Relaxed structures: Ru2CoNi2Al5

Films of Ru2CoNi2Al5 with (110) faces were cut to different thicknesses. Each has the bulk's composition, and bare surfaces. Indices refer to the conventional cell of the ordered crystal (P4/mmm). The in-plane lattice was held at the bulk's, and all atoms relaxed.

Ru2CoNi2Al5 (P4/mmm), spin-polarized, relaxed in PBEsol:
{"group": "P4/mmm", "cell": {"a": 2.94, "c": 14.212}, "sites": [["Al", "1b", 0, 0, 0.5], ["Al", "2g", 0, 0, 0.095], ["Al", "2g", 0, 0, 0.2931], ["Co", "1c", 0.5, 0.5, 0], ["Ni", "2h", 0.5, 0.5, 0.1911], ["Ru", "2h", 0.5, 0.5, 0.3929]]}

The (110) surface of Ru2CoNi2Al5 (P4/mmm), 4.2 Å film, spin-polarized, relaxed in r2SCAN:
20
Lattice="14.2186 0 0 0 4.1679 0 0 0 15.079" pbc="T T F"
Al 1.407 2.084 6.401
Al 12.811 2.084 6.401
Ru 5.614 0 6.47
Ru 8.605 0 6.47
Al 4.19 2.084 6.513
Al 10.029 2.084 6.513
Co 0 0 6.643
Ni 2.704 0 6.621
Ni 11.514 0 6.621
Al 7.109 2.084 6.553
Co 0 2.084 8.436
Al 7.109 0 8.526
Ni 2.704 2.084 8.458
Ni 11.514 2.084 8.458
Al 4.19 0 8.566
Al 10.029 0 8.566
Ru 5.614 2.084 8.609
Ru 8.605 2.084 8.609
Al 1.407 0 8.678
Al 12.811 0 8.678

The (110) surface of Ru2CoNi2Al5 (P4/mmm), 4.2 Å film, spin-polarized, relaxed in PBEsol:
20
Lattice="14.2121 0 0 0 4.1574 0 0 0 15.079" pbc="T T F"
Al 1.337 2.079 6.428
Al 12.876 2.079 6.428
Ru 5.609 0 6.493
Ru 8.603 0 6.493
Al 4.165 2.079 6.48
Al 7.106 2.079 6.524
Al 10.047 2.079 6.48
Co 0 0 6.623
Ni 2.702 0 6.638
Ni 11.51 0 6.638
Ni 2.702 2.079 8.441
Ni 11.51 2.079 8.441
Co 0 2.079 8.456
Al 4.165 0 8.599
Al 7.106 0 8.555
Al 10.047 0 8.599
Ru 5.609 2.079 8.586
Ru 8.603 2.079 8.586
Al 1.337 0 8.651
Al 12.876 0 8.651

The (110) surface of Ru2CoNi2Al5 (P4/mmm), 6.2 Å film, spin-polarized, relaxed in r2SCAN:
30
Lattice="14.2186 0 0 0 4.1679 0 0 0 17.1579" pbc="T T F"
Ru 5.595 0 6.475
Ru 8.624 0 6.475
Al 1.369 2.084 6.49
Al 4.172 2.084 6.479
Al 7.109 2.084 6.503
Al 10.046 2.084 6.479
Al 12.85 2.084 6.49
Co 0 0 6.595
Ni 2.73 0 6.642
Ni 11.489 0 6.642
Al 1.351 0 8.579
Al 4.223 0 8.579
Al 7.109 0 8.579
Al 9.995 0 8.579
Al 12.868 0 8.579
Co 0 2.084 8.579
Ni 2.733 2.084 8.579
Ru 5.589 2.084 8.579
Ru 8.63 2.084 8.579
Ni 11.485 2.084 8.579
Ni 2.73 0 10.516
Ni 11.489 0 10.516
Co 0 0 10.563
Ru 5.595 0 10.683
Ru 8.624 0 10.683
Al 1.369 2.084 10.668
Al 4.172 2.084 10.679
Al 7.109 2.084 10.654
Al 10.046 2.084 10.679
Al 12.85 2.084 10.668

The (110) surface of Ru2CoNi2Al5 (P4/mmm), 6.2 Å film, spin-polarized, relaxed in PBEsol:
30
Lattice="14.2121 0 0 0 4.1574 0 0 0 17.1579" pbc="T T F"
Ru 5.596 0 6.496
Ru 8.617 0 6.496
Al 1.342 2.079 6.469
Al 4.158 2.079 6.47
Al 7.106 2.079 6.495
Al 10.055 2.079 6.47
Al 12.87 2.079 6.469
Co 0 0 6.642
Ni 2.718 0 6.648
Ni 11.494 0 6.648
Al 1.344 0 8.579
Al 4.202 0 8.579
Al 7.106 0 8.579
Al 10.011 0 8.579
Al 12.868 0 8.579
Co 0 2.079 8.579
Ni 2.727 2.079 8.579
Ru 5.588 2.079 8.579
Ru 8.625 2.079 8.579
Ni 11.485 2.079 8.579
Co 0 0 10.516
Ni 2.718 0 10.51
Ni 11.494 0 10.51
Ru 5.596 0 10.662
Ru 8.617 0 10.662
Al 1.342 2.079 10.689
Al 4.158 2.079 10.688
Al 7.106 2.079 10.663
Al 10.055 2.079 10.688
Al 12.87 2.079 10.689

The (110) surface of Ru2CoNi2Al5 (P4/mmm), 8.3 Å film, spin-polarized, relaxed in r2SCAN:
40
Lattice="14.2186 0 0 0 4.1679 0 0 0 19.2369" pbc="T T F"
Ru 5.595 0 6.426
Ru 8.624 0 6.426
Al 1.371 2.084 6.536
Al 4.168 2.084 6.478
Al 7.109 2.084 6.478
Al 10.051 2.084 6.478
Al 12.848 2.084 6.536
Co 0 0 6.632
Ni 2.721 0 6.632
Ni 11.498 0 6.632
Al 4.233 0 8.532
Al 7.109 0 8.522
Al 9.986 0 8.532
Al 1.366 0 8.589
Al 12.852 0 8.589
Co 0 2.084 8.641
Ni 2.753 2.084 8.647
Ru 5.6 2.084 8.585
Ru 8.619 2.084 8.585
Ni 11.465 2.084 8.647
Co 0 0 10.596
Ni 2.753 0 10.59
Ni 11.465 0 10.59
Al 1.366 2.084 10.648
Al 12.852 2.084 10.648
Ru 5.6 0 10.652
Ru 8.619 0 10.652
Al 4.233 2.084 10.705
Al 7.109 2.084 10.715
Al 9.986 2.084 10.705
Co 0 2.084 12.605
Ni 2.721 2.084 12.604
Ni 11.498 2.084 12.604
Al 1.371 0 12.701
Al 12.848 0 12.701
Al 4.168 0 12.759
Al 7.109 0 12.759
Al 10.051 0 12.759
Ru 5.595 2.084 12.811
Ru 8.624 2.084 12.811

The (110) surface of Ru2CoNi2Al5 (P4/mmm), 8.3 Å film, spin-polarized, relaxed in PBEsol:
40
Lattice="14.2121 0 0 0 4.1574 0 0 0 19.2369" pbc="T T F"
Ru 5.596 0 6.465
Ru 8.616 0 6.465
Al 1.341 2.079 6.491
Al 4.15 2.079 6.464
Al 7.106 2.079 6.458
Al 10.062 2.079 6.464
Al 12.871 2.079 6.491
Co 0 0 6.696
Ni 2.701 0 6.652
Ni 11.512 0 6.652
Al 7.106 0 8.549
Al 1.362 0 8.61
Al 4.21 0 8.553
Al 10.002 0 8.553
Al 12.85 0 8.61
Co 0 2.079 8.63
Ni 2.747 2.079 8.622
Ru 5.595 2.079 8.581
Ru 8.617 2.079 8.581
Ni 11.465 2.079 8.622
Co 0 0 10.607
Ni 2.747 0 10.615
Ni 11.465 0 10.615
Al 1.362 2.079 10.627
Al 12.85 2.079 10.627
Ru 5.595 0 10.656
Ru 8.617 0 10.656
Al 4.21 2.079 10.684
Al 7.106 2.079 10.688
Al 10.002 2.079 10.684
Co 0 2.079 12.541
Ni 2.701 2.079 12.585
Ni 11.512 2.079 12.585
Al 1.341 0 12.746
Al 12.871 0 12.746
Al 4.15 0 12.773
Al 7.106 0 12.779
Al 10.062 0 12.773
Ru 5.596 2.079 12.772
Ru 8.616 2.079 12.772
